Relaxed structures: Ge2SSe

Biaxial strain was applied to a sheet of Ge2SSe in its plane. Positive strain is tensile. Only the atoms relaxed in the strained cells.

A sheet of Ge2SSe, +4% biaxial strain in its plane, relaxed in PBEsol (GPAW):
4
Lattice="4.0017 0 0 0 4.1997 0 0 0 15.7277" pbc="T T F"
Se 3.001 2.004 6.602
Ge 1 3.77 6.671
S 1 4.13 9.005
Ge 3.001 1.53 9.059
